Relaxed structures: BaSi2

The amount of Cd in BaSi2 was varied, by putting it in place of one Si atom in cells of 48, 24 and 12 atoms. In each cell the atoms and the lattice relaxed.

BaSi2 (P4332), relaxed in LDA (Quantum ESPRESSO):
{"group": "P4_332", "cell": {"a": 6.617}, "sites": [["Ba", "4a", 0.125, 0.125, 0.125], ["Si", "8c", 0.0815, 0.5815, 0.9185]]}

BaSi2 (P4332), relaxed in r2SCAN+rVV10+SOC (our DFT code):
{"group": "P4_332", "cell": {"a": 6.714}, "sites": [["Ba", "4a", 0.125, 0.125, 0.125], ["Si", "8c", 0.0821, 0.5821, 0.9179]]}

Cd substituting for Si in BaSi2 (P4332), 3.12% Cd, relaxed in r2SCAN (our DFT code):
{"group": "R3", "cell": {"a": 19.168, "c": 11.65}, "sites": [["Ba", "3a", 0, 0, 0.8911], ["Ba", "9b", 0.0009, 0.6243, 0.3725], ["Ba", "9b", 0.0019, 0.5017, 0.8747], ["Ba", "9b", 0.041, 0.2061, 0.7056], ["Ba", "9b", 0.1286, 0.0001, 0.3751], ["Ba", "9b", 0.1656, 0.4573, 0.7071], ["Cd", "3a", 0, 0, 0.6019], ["Si", "3a", 0, 0, 0.1752], ["Si", "9b", 0.0011, 0.5003, 0.5816], ["Si", "9b", 0.0272, 0.3057, 0.4733], ["Si", "9b", 0.0273, 0.8891, 0.1403], ["Si", "9b", 0.0285, 0.8016, 0.4692], ["Si", "9b", 0.0555, 0.8621, 0.9438], ["Si", "9b", 0.056, 0.3616, 0.9449], ["Si", "9b", 0.1378, 0.6953, 0.9428], ["Si", "9b", 0.148, 0.1191, 0.6079], ["Si", "9b", 0.1662, 0.3339, 0.5006], ["Si", "9b", 0.1944, 0.1382, 0.8044]]}

Cd substituting for Si in BaSi2 (P4332), 3.12% Cd, relaxed in PBEsol (our DFT code):
{"group": "R3", "cell": {"a": 18.941, "c": 11.522}, "sites": [["Ba", "3a", 0, 0, 0.8923], ["Ba", "9b", 0.0011, 0.6244, 0.3722], ["Ba", "9b", 0.0022, 0.5016, 0.8745], ["Ba", "9b", 0.0411, 0.2056, 0.7055], ["Ba", "9b", 0.1282, 0.0002, 0.3752], ["Ba", "9b", 0.1657, 0.4572, 0.7071], ["Cd", "3a", 0, 0, 0.6007], ["Si", "3a", 0, 0, 0.1766], ["Si", "9b", 0.0011, 0.5003, 0.5803], ["Si", "9b", 0.027, 0.305, 0.4739], ["Si", "9b", 0.0278, 0.8006, 0.4694], ["Si", "9b", 0.0283, 0.8898, 0.1407], ["Si", "9b", 0.0559, 0.8629, 0.9436], ["Si", "9b", 0.0565, 0.3626, 0.9446], ["Si", "9b", 0.137, 0.6949, 0.9419], ["Si", "9b", 0.1483, 0.1181, 0.6072], ["Si", "9b", 0.1662, 0.3339, 0.502], ["Si", "9b", 0.1937, 0.1373, 0.8052]]}

Cd substituting for Si in BaSi2 (P4332), 3.12% Cd, relaxed in vdW-DF2 (VASP):
{"group": "R3", "cell": {"a": 19.718, "c": 11.97}, "sites": [["Ba", "3a", 0, 0, 0.8922], ["Ba", "9b", 0.0006, 0.6241, 0.3727], ["Ba", "9b", 0.0023, 0.5018, 0.8745], ["Ba", "9b", 0.041, 0.2054, 0.7058], ["Ba", "9b", 0.129, 0.001, 0.3749], ["Ba", "9b", 0.1654, 0.4567, 0.707], ["Cd", "3a", 0, 0, 0.5996], ["Si", "3a", 0, 0, 0.1769], ["Si", "9b", 0.0011, 0.5002, 0.5798], ["Si", "9b", 0.0268, 0.3046, 0.4741], ["Si", "9b", 0.0276, 0.7998, 0.4697], ["Si", "9b", 0.0286, 0.8899, 0.1415], ["Si", "9b", 0.0563, 0.8635, 0.9433], ["Si", "9b", 0.0564, 0.3627, 0.9446], ["Si", "9b", 0.1363, 0.6946, 0.9421], ["Si", "9b", 0.15, 0.1197, 0.6068], ["Si", "9b", 0.1662, 0.3336, 0.5024], ["Si", "9b", 0.1939, 0.1372, 0.8046]]}

Cd substituting for Si in BaSi2 (P4332), 3.12% Cd, relaxed in r2SCAN+rVV10+SOC (our DFT code):
{"group": "R3", "cell": {"a": 19.093, "c": 11.605}, "sites": [["Ba", "3a", 0, 0, 0.8906], ["Ba", "9b", 0.0009, 0.6244, 0.3724], ["Ba", "9b", 0.002, 0.5016, 0.8747], ["Ba", "9b", 0.0411, 0.206, 0.7056], ["Ba", "9b", 0.1285, 0.0001, 0.3754], ["Ba", "9b", 0.1659, 0.4574, 0.7073], ["Cd", "3a", 0, 0, 0.6016], ["Si", "3a", 0, 0, 0.1754], ["Si", "9b", 0.0011, 0.5004, 0.5815], ["Si", "9b", 0.0273, 0.3057, 0.4734], ["Si", "9b", 0.0275, 0.8893, 0.1404], ["Si", "9b", 0.0283, 0.8015, 0.4692], ["Si", "9b", 0.0555, 0.8622, 0.9438], ["Si", "9b", 0.0561, 0.3616, 0.9449], ["Si", "9b", 0.1378, 0.6952, 0.9426], ["Si", "9b", 0.1479, 0.1188, 0.6078], ["Si", "9b", 0.1662, 0.3338, 0.5008], ["Si", "9b", 0.1942, 0.138, 0.8045]]}

Cd substituting for Si in BaSi2 (P4332), 3.12% Cd, relaxed in HISS (our DFT code):
{"group": "R3", "cell": {"a": 19.063, "c": 11.587}, "sites": [["Ba", "3a", 0, 0, 0.8927], ["Ba", "9b", 0.001, 0.6244, 0.3724], ["Ba", "9b", 0.0019, 0.5017, 0.8747], ["Ba", "9b", 0.0411, 0.2058, 0.7053], ["Ba", "9b", 0.1291, 0.0001, 0.3749], ["Ba", "9b", 0.1657, 0.4572, 0.707], ["Cd", "3a", 0, 0, 0.6037], ["Si", "3a", 0, 0, 0.1762], ["Si", "9b", 0.0012, 0.5004, 0.5814], ["Si", "9b", 0.0273, 0.3058, 0.4732], ["Si", "9b", 0.0274, 0.8891, 0.1405], ["Si", "9b", 0.0284, 0.8012, 0.4692], ["Si", "9b", 0.0555, 0.8623, 0.9437], ["Si", "9b", 0.056, 0.3615, 0.9447], ["Si", "9b", 0.1376, 0.6952, 0.9427], ["Si", "9b", 0.1484, 0.1193, 0.6075], ["Si", "9b", 0.1663, 0.3339, 0.5009], ["Si", "9b", 0.1942, 0.1379, 0.8045]]}

Cd substituting for Si in BaSi2 (P4332), 3.12% Cd, relaxed in HSE06 (our DFT code):
{"group": "R3", "cell": {"a": 19.109, "c": 11.617}, "sites": [["Ba", "3a", 0, 0, 0.8934], ["Ba", "9b", 0.001, 0.6243, 0.3724], ["Ba", "9b", 0.0019, 0.5018, 0.8748], ["Ba", "9b", 0.0411, 0.2058, 0.7053], ["Ba", "9b", 0.1291, 0.0002, 0.3747], ["Ba", "9b", 0.1655, 0.4571, 0.7069], ["Cd", "3a", 0, 0, 0.6035], ["Si", "3a", 0, 0, 0.1765], ["Si", "9b", 0.0012, 0.5004, 0.5811], ["Si", "9b", 0.0272, 0.3055, 0.4733], ["Si", "9b", 0.0275, 0.8892, 0.1406], ["Si", "9b", 0.0284, 0.801, 0.4692], ["Si", "9b", 0.0556, 0.8625, 0.9436], ["Si", "9b", 0.0561, 0.3618, 0.9446], ["Si", "9b", 0.1374, 0.6951, 0.9425], ["Si", "9b", 0.1485, 0.1191, 0.6073], ["Si", "9b", 0.1663, 0.334, 0.5012], ["Si", "9b", 0.194, 0.1376, 0.8046]]}

Cd substituting for Si in BaSi2 (P4332), 6.25% Cd, relaxed in r2SCAN (our DFT code):
{"group": "R3", "cell": {"a": 9.648, "c": 23.25}, "sites": [["Ba", "3a", 0, 0, 0.0568], ["Ba", "3a", 0, 0, 0.5619], ["Ba", "9b", 0.0025, 0.2529, 0.8146], ["Ba", "9b", 0.0029, 0.2573, 0.3137], ["Cd", "3a", 0, 0, 0.1991], ["Si", "3a", 0, 0, 0.4126], ["Si", "3a", 0, 0, 0.7103], ["Si", "3a", 0, 0, 0.9161], ["Si", "9b", 0.0375, 0.6081, 0.8619], ["Si", "9b", 0.0562, 0.6092, 0.362], ["Si", "9b", 0.1115, 0.7202, 0.0971], ["Si", "9b", 0.1181, 0.7282, 0.5983]]}

Cd substituting for Si in BaSi2 (P4332), 6.25% Cd, relaxed in PBEsol (our DFT code):
{"group": "R3", "cell": {"a": 9.531, "c": 23.01}, "sites": [["Ba", "3a", 0, 0, 0.4376], ["Ba", "3a", 0, 0, 0.9442], ["Ba", "9b", 0.0805, 0.4102, 0.3529], ["Ba", "9b", 0.083, 0.4129, 0.852], ["Cd", "3a", 0, 0, 0.8005], ["Si", "3a", 0, 0, 0.0851], ["Si", "3a", 0, 0, 0.289], ["Si", "3a", 0, 0, 0.5875], ["Si", "9b", 0.0552, 0.7786, 0.5697], ["Si", "9b", 0.0557, 0.6036, 0.7352], ["Si", "9b", 0.0983, 0.7278, 0.4711], ["Si", "9b", 0.1147, 0.7261, 0.9711]]}

Cd substituting for Si in BaSi2 (P4332), 6.25% Cd, relaxed in vdW-DF2 (VASP):
{"group": "R3", "cell": {"a": 9.933, "c": 23.88}, "sites": [["Ba", "3a", 0, 0, 0.4375], ["Ba", "3a", 0, 0, 0.9439], ["Ba", "9b", 0.0809, 0.409, 0.3529], ["Ba", "9b", 0.0834, 0.4122, 0.8522], ["Cd", "3a", 0, 0, 0.7992], ["Si", "3a", 0, 0, 0.0848], ["Si", "3a", 0, 0, 0.2887], ["Si", "3a", 0, 0, 0.5881], ["Si", "9b", 0.0551, 0.7784, 0.5699], ["Si", "9b", 0.0552, 0.6012, 0.7354], ["Si", "9b", 0.0945, 0.7278, 0.471], ["Si", "9b", 0.1157, 0.7273, 0.9712]]}

Cd substituting for Si in BaSi2 (P4332), 6.25% Cd, relaxed in r2SCAN+rVV10+SOC (our DFT code):
{"group": "R3", "cell": {"a": 9.609, "c": 23.156}, "sites": [["Ba", "3a", 0, 0, 0.4381], ["Ba", "3a", 0, 0, 0.9429], ["Ba", "9b", 0.079, 0.4098, 0.3531], ["Ba", "9b", 0.0829, 0.4138, 0.8521], ["Cd", "3a", 0, 0, 0.8007], ["Si", "3a", 0, 0, 0.0839], ["Si", "3a", 0, 0, 0.2897], ["Si", "3a", 0, 0, 0.5875], ["Si", "9b", 0.0539, 0.7784, 0.5696], ["Si", "9b", 0.0564, 0.6049, 0.735], ["Si", "9b", 0.0966, 0.7255, 0.4713], ["Si", "9b", 0.1137, 0.7243, 0.9713]]}

Cd substituting for Si in BaSi2 (P4332), 6.25% Cd, relaxed in HISS (our DFT code):
{"group": "R3", "cell": {"a": 9.6, "c": 23.115}, "sites": [["Ba", "3a", 0, 0, 0.4381], ["Ba", "3a", 0, 0, 0.944], ["Ba", "9b", 0.0782, 0.4077, 0.3527], ["Ba", "9b", 0.0827, 0.4136, 0.8518], ["Cd", "3a", 0, 0, 0.8022], ["Si", "3a", 0, 0, 0.084], ["Si", "3a", 0, 0, 0.2894], ["Si", "3a", 0, 0, 0.5882], ["Si", "9b", 0.0538, 0.7786, 0.5698], ["Si", "9b", 0.0564, 0.6045, 0.7348], ["Si", "9b", 0.0954, 0.7257, 0.4713], ["Si", "9b", 0.114, 0.7249, 0.971]]}

Cd substituting for Si in BaSi2 (P4332), 6.25% Cd, relaxed in HSE06 (our DFT code):
{"group": "R3", "cell": {"a": 9.622, "c": 23.184}, "sites": [["Ba", "3a", 0, 0, 0.0556], ["Ba", "3a", 0, 0, 0.5617], ["Ba", "9b", 0.0027, 0.2532, 0.8149], ["Ba", "9b", 0.0041, 0.2589, 0.3141], ["Cd", "3a", 0, 0, 0.1979], ["Si", "3a", 0, 0, 0.4119], ["Si", "3a", 0, 0, 0.7107], ["Si", "3a", 0, 0, 0.9157], ["Si", "9b", 0.0363, 0.6072, 0.8621], ["Si", "9b", 0.0557, 0.6082, 0.3623], ["Si", "9b", 0.112, 0.7209, 0.0969], ["Si", "9b", 0.1188, 0.7291, 0.5985]]}

Cd substituting for Si in BaSi2 (P4332), 12.5% Cd, relaxed in r2SCAN (our DFT code):
{"group": "R3", "cell": {"a": 9.769, "c": 11.576}, "sites": [["Ba", "3a", 0, 0, 0.1083], ["Ba", "9b", 0.078, 0.6725, 0.299], ["Cd", "3a", 0, 0, 0.3981], ["Si", "3a", 0, 0, 0.8258], ["Si", "9b", 0.0585, 0.2741, 0.8639], ["Si", "9b", 0.0979, 0.3718, 0.0596]]}

Cd substituting for Si in BaSi2 (P4332), 12.5% Cd, relaxed in PBEsol (our DFT code):
{"group": "R3", "cell": {"a": 9.644, "c": 11.463}, "sites": [["Ba", "3a", 0, 0, 0.1059], ["Ba", "9b", 0.0794, 0.6741, 0.2994], ["Cd", "3a", 0, 0, 0.398], ["Si", "3a", 0, 0, 0.8244], ["Si", "9b", 0.0582, 0.4516, 0.5305], ["Si", "9b", 0.0999, 0.3717, 0.0606]]}

Cd substituting for Si in BaSi2 (P4332), 12.5% Cd, relaxed in LDA (Quantum ESPRESSO):
{"group": "R3", "cell": {"a": 9.57, "c": 11.376}, "sites": [["Ba", "3a", 0, 0, 0.1071], ["Ba", "9b", 0.0796, 0.674, 0.2989], ["Cd", "3a", 0, 0, 0.3985], ["Si", "3a", 0, 0, 0.8247], ["Si", "9b", 0.0582, 0.4512, 0.5305], ["Si", "9b", 0.1004, 0.3722, 0.0605]]}

Cd substituting for Si in BaSi2 (P4332), 12.5% Cd, relaxed in vdW-DF2 (VASP):
{"group": "R3", "cell": {"a": 10.08, "c": 11.858}, "sites": [["Ba", "3a", 0, 0, 0.1064], ["Ba", "9b", 0.0805, 0.6784, 0.2996], ["Cd", "3a", 0, 0, 0.4012], ["Si", "3a", 0, 0, 0.8229], ["Si", "9b", 0.058, 0.4528, 0.5297], ["Si", "9b", 0.0972, 0.3679, 0.0605]]}

Cd substituting for Si in BaSi2 (P4332), 12.5% Cd, relaxed in r2SCAN+rVV10+SOC (our DFT code):
{"group": "R3", "cell": {"a": 9.725, "c": 11.526}, "sites": [["Ba", "3a", 0, 0, 0.1092], ["Ba", "9b", 0.0779, 0.6719, 0.2985], ["Cd", "3a", 0, 0, 0.3987], ["Si", "3a", 0, 0, 0.8256], ["Si", "9b", 0.0587, 0.2743, 0.8639], ["Si", "9b", 0.0984, 0.3721, 0.0598]]}

Cd substituting for Si in BaSi2 (P4332), 12.5% Cd, relaxed in HSE06 (our DFT code):
{"group": "R3", "cell": {"a": 9.752, "c": 11.551}, "sites": [["Ba", "3a", 0, 0, 0.1054], ["Ba", "9b", 0.0779, 0.6744, 0.3004], ["Cd", "3a", 0, 0, 0.3967], ["Si", "3a", 0, 0, 0.824], ["Si", "9b", 0.059, 0.452, 0.5305], ["Si", "9b", 0.0979, 0.3706, 0.0604]]}
